Crystal record: Cs2AuInI6 (P4/mmm)

The starting structure is that of CsPbI3 (Pm-3m), with Pb replaced by equal parts of Au and In in one ordered arrangement.

Method
PBE: plane-wave DFT (GPAW), gave the structure
PET-OMat-S: machine-learned potential, relaxed for itself

Computing times, on virtual CPUs of a shared server
Method | k-points | One run
PBE (GPAW) | 5×5×3 | 3 min on 2 CPUs
r2SCAN (VASP) | 5×5×3 | not given
PET-OMat-S | n/a | under 1 s on 1 CPU
One run is the wall time to compute the 10-atom cell from scratch, at fixed geometry with those k-points, plus any analysis of its bands, orbitals and charges, which differs between methods.

A machine-learned potential finds that this structure, once disturbed, distorts and gains at least 80 meV per atom. The density of states is a broadened average over interpolated bands, and can be 20% or more from the value at the Fermi level itself. The formation energy's elemental references include the I2 molecule.

Structure
The crystal is tetragonal (P4/mmm). Its primitive cell in fractional coordinates:
a, b, c = 5.982, 5.982, 12.098 Å; α, β, γ = 90°, 90°, 90°
In 0 0 0
I 0 0.5 0
I 0.5 0 0
I 0 0 0.2426
I 0 0.5 0.5
I 0.5 0 0.5
I 0 0 0.7574
Cs 0.5 0.5 0.2656
Cs 0.5 0.5 0.7344
Au 0 0 0.5

Stability
At 0 K, PET-OMat-S finds a vibration that is very soft or unstable.

Properties
Method | Formation energy (eV/atom) | Volume per atom (Å³) | Bulk modulus (GPa) | Density of states at E_F (states/eV per atom)
PBE | −0.946 | 43.30 | n/a | 0.12
PET-OMat-S | −0.931 | 43.16 | 18 | n/a

It has no band gap in PBE.